Computed properties of Pd5Pt3Zn3 (Cm)

Pd5Pt3Zn3 was modelled from Pd8Cu3 (C2/m) by replacing Cu by Zn, then replacing 37.5% of the Pd by Pt in an ordered pattern.

The geometry is from r2SCAN (VASP, 450 eV cutoff) under symmetry constraints. Values from PBEsol (VASP) and the machine-learned potential PET-OMAD-S follow a separate relaxation.

Computing times, on virtual CPUs of a shared Intel Xeon server
Method | k-points | One run
r2SCAN (VASP) | 10×10×4 | 5.3 min on 16 CPUs
PBEsol (VASP) | 10×10×4 | 3.3 min on 6 CPUs
PET-OMAD-S | n/a | under 1 s on 1 CPU
One run is the wall time to compute the 11-atom cell from scratch, at fixed geometry with those k-points, plus any analysis of its bands, orbitals and charges, which differs between methods.

The density of states is a broadened average over interpolated bands, and can be 20% or more from the value at the Fermi level itself.

{"space_group": "Cm (No. 8)", "abc_angstrom": [8.631, 3.862, 10.116], "angles": [90, 106.47, 90], "sites": [["Zn", "2a", 0.9993, 0, 0.9997], ["Zn", "2a", 0.9074, 0, 0.3592], ["Zn", "2a", 0.0927, 0, 0.6406], ["Pd", "2a", 0.814, 0, 0.7248], ["Pd", "2a", 0.187, 0, 0.2761], ["Pd", "2a", 0.7204, 0, 0.0883], ["Pd", "2a", 0.2779, 0, 0.9114], ["Pd", "2a", 0.6319, 0, 0.454], ["Pt", "2a", 0.3699, 0, 0.5461], ["Pt", "2a", 0.5455, 0, 0.8167], ["Pt", "2a", 0.4541, 0, 0.1831]]}

Property | Method and value
Formation energy (eV/atom) | r2SCAN gives −0.347, PBEsol gives −0.317, PET-OMAD-S gives −0.326
Volume per atom (Å³) | r2SCAN gives 14.70, PBEsol gives 14.36, PET-OMAD-S gives 14.31
Bulk modulus (GPa) | PET-OMAD-S gives 189
Density of states within 0.4 eV of E_F (states/eV per atom) | r2SCAN gives 0.79, PBEsol gives 0.84

It has no band gap in r2SCAN, and the states at the Fermi level are mainly Pd d and Pt d.

At 0 K, PET-OMAD-S finds no imaginary vibration in a supercell of 44 atoms. Its r2SCAN energy of mixing from Pd8Zn3 and Pt8Zn3 in the C2/m structure is −4 meV/atom.